Monoclinic C7H5BrSe2 from first principles

C7H5BrSe2 was built from C7H5IO2 (P21) by replacing I by Br, then replacing O by Se.

The geometry is from r2SCAN+D3(BJ) (our DFT code, 500 eV cutoff) under symmetry constraints. Single-point runs followed with the hybrid HSE06+D3(BJ) (our DFT code).

Computing times, on virtual CPUs of a shared AMD EPYC server
Method | k-points | One run
r2SCAN+D3(BJ) (our DFT code) | 7×5×2 | 3.8 min on 1 CPU
r2SCAN+D3(BJ) (VASP) | 7×5×2 | not given
r2SCAN (our DFT code) | 7×5×2 | 2.1 min on 1 CPU
v2-sregTM (VASP) | 7×5×2 | not given
DD-r2SCANH (VASP) | 4×3×1 | not given
HSE06+D3(BJ) (our DFT code) | 5×4×2 | 2.4 min on 4 CPUs
One run is the wall time to compute the 30-atom cell from scratch, at fixed geometry with those k-points, plus any analysis of its bands, orbitals and charges, which differs between methods. One run of DD-r2SCANH (VASP) leaves out the run for its permittivity. Semilocal runs correct the energies, forces and stresses of HSE06+D3(BJ) (our DFT code) for a coarse k-mesh, and a single run's time leaves them out.

An atom moved by 1.4 Å as the cell relaxed, so its bonds may not be those that it was built with. The cell's proportions changed by 36% as it relaxed. The formation energy's elemental references include the Br2 molecule and diamond-cubic C. The HSE06+D3(BJ) k-mesh is coarse, which can put its gap about 0.05 eV off.

Monoclinic, P21 (No. 4), with a = 4.013 Å, b = 7.889 Å, c = 13.456 Å, β = 90.5°
H 2a (0.529, 0.358, 0.4069), 2a (0.574, 0.494, 0.1168), 2a (0.408, 0.741, 0.0442), 2a (0.006, 0.013, 0.2847), 2a (0.098, 0.834, 0.4151)
C 2a (0.330, 0.623, 0.3508), 2a (0.453, 0.527, 0.2667), 2a (0.464, 0.583, 0.1683), 2a (0.361, 0.733, 0.1232), 2a (0.204, 0.870, 0.1663), 2a (0.125, 0.894, 0.2656), 2a (0.183, 0.785, 0.3445)
Se 2a (0.640, 0.031, 0.5231), 2a (0.618, 0.310, 0.2898)
Br 2a (0.073, 0.046, 0.0773)

Method | Band gap (eV) | Formation energy (eV/atom) | Volume per atom (Å³) | Harmonic-mean electron mass (m_e)
r2SCAN+D3(BJ) | 1.26 | 0.128 | 14.20 | n/a
HSE06+D3(BJ) | 1.67 | n/a | n/a | 2.237

In r2SCAN+D3(BJ) the gap is indirect; the valence edge is mainly Se p and C p; the conduction edge is mainly C p. The hybrid DD-r2SCANH in the program VASP disagrees on the band gap, giving 2.42 eV.

In r2SCAN+D3(BJ) it is unstable against its elements.